Computed properties of Pt4S6SeTe (P3m1)

The starting structure is that of PtS2 (P-3m1), with 1/8 of the S replaced by Te and 1/8 of the S replaced by Se in one ordered arrangement.

r2SCAN+rVV10: meta-GGA DFT (VASP), gave the structure
rev-vdW-DF2: plane-wave DFT (VASP), relaxed for itself
LDA: plane-wave DFT (GPAW), at the r2SCAN+rVV10 geometry

Computing times, on virtual CPUs of a shared Intel Xeon server
Method | k-points | One run
r2SCAN+rVV10 (VASP) | 11×11×2 | not given
rev-vdW-DF2 (VASP) | 11×11×2 | not given
LDA (GPAW) | 11×11×2 | 2 min on 4 CPUs
MS-B86bl (VASP) | 11×11×2 | not given
LAK (VASP) | 11×11×2 | not given
HSE06 (VASP) | 10×10×2 | not given
One run is the wall time to compute the 12-atom cell from scratch, at fixed geometry with those k-points, plus any analysis of its bands, orbitals and charges, which differs between methods. HSE06 (VASP) takes its exact exchange from every second k-point along each axis.

The formation energy's elemental references include the S8 molecule. The density of states is a broadened average over interpolated bands, and can be 20% or more from the value at the Fermi level itself.

Trigonal, P3m1 (No. 156), with a = 3.634 Å, c = 20.727 Å
S 1c (2/3, 1/3, 0.2104), 1c (2/3, 1/3, 0.4457), 1b (1/3, 2/3, 0.3249), 1c (2/3, 1/3, 0.6790), 1b (1/3, 2/3, 0.5599), 1c (2/3, 1/3, 0.9253)
Se 1b (1/3, 2/3, 0.8014)
Te 1b (1/3, 2/3, 0.0602)
Pt 1a (0, 0, 0.9855), 1a (0, 0, 0.2678), 1a (0, 0, 0.5027), 1a (0, 0, 0.7371)

Method | Formation energy (eV/atom) | Volume per atom (Å³) | Density of states within 0.4 eV of E_F (states/eV per atom)
r2SCAN+rVV10 | −0.454 | 19.75 | 0.17
rev-vdW-DF2 | −0.418 | 19.21 | 0.25
LDA | n/a | n/a | 0.22

It has no band gap in r2SCAN+rVV10, and the states at the Fermi level are mainly Pt d and S p. The tight-binding model GFN1-xTB has no result, as it relaxes the crystal to another structure.